Relaxed structures: InGaAsSb

In InGaAsSb, one Ga atom in 9 was replaced by Si or Pb. All runs used one cell of 36 atoms, in which the atoms and the lattice relaxed.

InGaAsSb (P3m1), relaxed in PBEsol (VASP):
{"group": "P3m1", "cell": {"a": 4.293, "c": 7.15}, "sites": [["As", "1b", "1/3", "2/3", 0.6118], ["Ga", "1a", 0, 0, 0.5147], ["In", "1b", "1/3", "2/3", 0.9803], ["Sb", "1a", 0, 0, 0.1434]]}

Si substituting for Ga in InGaAsSb (P3m1), 1 in 9, relaxed in PBEsol (VASP):
{"group": "R3m", "cell": {"a": 12.931, "c": 21.32}, "sites": [["As", "9b", 0.1083, 0.2167, 0.1319], ["As", "9b", 0.1105, 0.2209, 0.7958], ["As", "9b", 0.1108, 0.2216, 0.4619], ["Ga", "3a", 0, 0, 0.4939], ["Ga", "3a", 0, 0, 0.8273], ["Ga", "18c", 0.0003, 0.3312, 0.8286], ["In", "9b", 0.1095, 0.5547, 0.0047], ["In", "9b", 0.1096, 0.2191, 0.0078], ["In", "9b", 0.1106, 0.2213, 0.6724], ["Sb", "3a", 0, 0, 0.2835], ["Sb", "3a", 0, 0, 0.6181], ["Sb", "3a", 0, 0, 0.9516], ["Sb", "18c", 0.0002, 0.3314, 0.9531], ["Si", "3a", 0, 0, 0.1615]]}

Si substituting for Ga in InGaAsSb (P3m1), 1 in 9, relaxed in PBE (CP2K):
{"group": "R3m", "cell": {"a": 13.212, "c": 21.727}, "sites": [["As", "9b", 0.1076, 0.2151, 0.1314], ["As", "9b", 0.1101, 0.2202, 0.7953], ["As", "9b", 0.1108, 0.2216, 0.462], ["Ga", "3a", 0, 0, 0.4958], ["Ga", "3a", 0, 0, 0.8292], ["Ga", "18c", 0.0018, 0.3312, 0.8284], ["In", "9b", 0.1099, 0.5549, 0.0046], ["In", "9b", 0.1099, 0.2199, 0.0071], ["In", "9b", 0.1111, 0.2222, 0.6717], ["Sb", "3a", 0, 0, 0.2834], ["Sb", "3a", 0, 0, 0.6197], ["Sb", "3a", 0, 0, 0.9529], ["Sb", "18c", 0.0005, 0.332, 0.9533], ["Si", "3a", 0, 0, 0.1615]]}

Pb substituting for Ga in InGaAsSb (P3m1), 1 in 9, relaxed in PBEsol (VASP):
{"group": "R3m", "cell": {"a": 13.008, "c": 21.459}, "sites": [["As", "9b", 0.0843, 0.5421, 0.7933], ["As", "9b", 0.1109, 0.5554, 0.1294], ["As", "9b", 0.111, 0.222, 0.7977], ["Ga", "3a", 0, 0, 0.4956], ["Ga", "3a", 0, 0, 0.8317], ["Ga", "18c", 0.0022, 0.3398, 0.1618], ["In", "9b", 0.1052, 0.5526, 0.6714], ["In", "9b", 0.1095, 0.5547, 0.0066], ["In", "9b", 0.1108, 0.2216, 0.6744], ["Pb", "3a", 0, 0, 0.1535], ["Sb", "3a", 0, 0, 0.2904], ["Sb", "3a", 0, 0, 0.6199], ["Sb", "3a", 0, 0, 0.957], ["Sb", "18c", 0.0023, 0.3354, 0.2854]]}

Pb substituting for Ga in InGaAsSb (P3m1), 1 in 9, relaxed in PBE (CP2K):
{"group": "R3m", "cell": {"a": 13.286, "c": 21.881}, "sites": [["As", "9b", 0.0878, 0.5439, 0.7937], ["As", "9b", 0.1104, 0.5552, 0.129], ["As", "9b", 0.1107, 0.2213, 0.7967], ["Ga", "3a", 0, 0, 0.495], ["Ga", "3a", 0, 0, 0.8321], ["Ga", "18c", 0.0011, 0.3392, 0.1618], ["In", "9b", 0.1061, 0.5531, 0.6715], ["In", "9b", 0.1076, 0.5538, 0.0061], ["In", "9b", 0.1108, 0.2215, 0.6733], ["Pb", "3a", 0, 0, 0.1575], ["Sb", "3a", 0, 0, 0.2931], ["Sb", "3a", 0, 0, 0.6196], ["Sb", "3a", 0, 0, 0.957], ["Sb", "18c", 0.0004, 0.332, 0.619]]}
